Crystal record: Cd4HgSTe4 (Cm)

This crystal was derived from Cd4ZnSTe4 (Cm; itself made from CdTe by substitution) by replacing Zn by Hg.

We optimised the atoms and lattice with plane-wave r2SCAN in VASP, keeping the symmetry. We then ran the hybrid HSE06 (VASP) on the result. For comparison we relaxed it with PBEsol (VASP).

Computing times, on virtual CPUs of a shared Intel Xeon server
Method | k-points | One run
r2SCAN (VASP) | 6×6×6 | not given
r2SCAN (GPAW) | 6×6×6 | 20 min on 8 CPUs
PBEsol (VASP) | 6×6×6 | not given
GLLB-SC (GPAW) | 6×6×6 | 7.6 min on 6 CPUs
HSE06 (VASP) | 3×3×3 | not given
r2SCANh (VASP) | 3×3×3 | not given
One run is the wall time to compute the 10-atom cell from scratch, at fixed geometry with those k-points, plus any analysis of its bands, orbitals and charges, which differs between methods.

Spin-orbit coupling is left out of the properties listed below, though the crystal holds Hg and Te. The formation energy's elemental references include the S8 molecule.

data_Cd4HgSTe4
_symmetry_space_group_name_H-M 'Cm'
_symmetry_Int_Tables_number 8
_cell_length_a 15.074
_cell_length_b 4.553
_cell_length_c 11.125
_cell_angle_alpha 90
_cell_angle_beta 119.81
_cell_angle_gamma 90
loop_
_atom_site_label
_atom_site_fract_x
_atom_site_fract_y
_atom_site_fract_z
S1 0.5965 0 0.1455
Hg1 0.5932 0 0.3784
Cd1 0.0144 0 0.0254
Cd2 0.2053 0 0.7969
Cd3 0.4053 0 0.6058
Cd4 0.7812 0 0.1947
Te1 0.8063 0 0.9571
Te2 0.007 0 0.7643
Te3 0.1975 0 0.5376
Te4 0.3933 0 0.3442

Property | r2SCAN | HSE06 | PBEsol
Band gap (eV) | 0.68 | 1.09 | 0.23
Formation energy (eV/atom) | −0.507 | n/a | −0.353
Volume per atom (Å³) | 33.13 | n/a | 32.18
Harmonic-mean electron mass (m_e) | 0.071 | n/a | n/a

In r2SCAN the gap is direct; the valence edge is mainly Te p; the conduction edge is mainly Cd s and Te s. Local-orbital vdW-DF in the program SIESTA disagrees on the volume per atom, giving 36.25 Å³. SOGGA11 typically makes a semiconductor's gap 1.0 eV too narrow. SOGGA11 in the program VASP disagrees on the band gap, giving 1.40 eV.

At 0 K, the machine-learned potential PET-OMAD-S finds no imaginary vibration in a supercell of 80 atoms.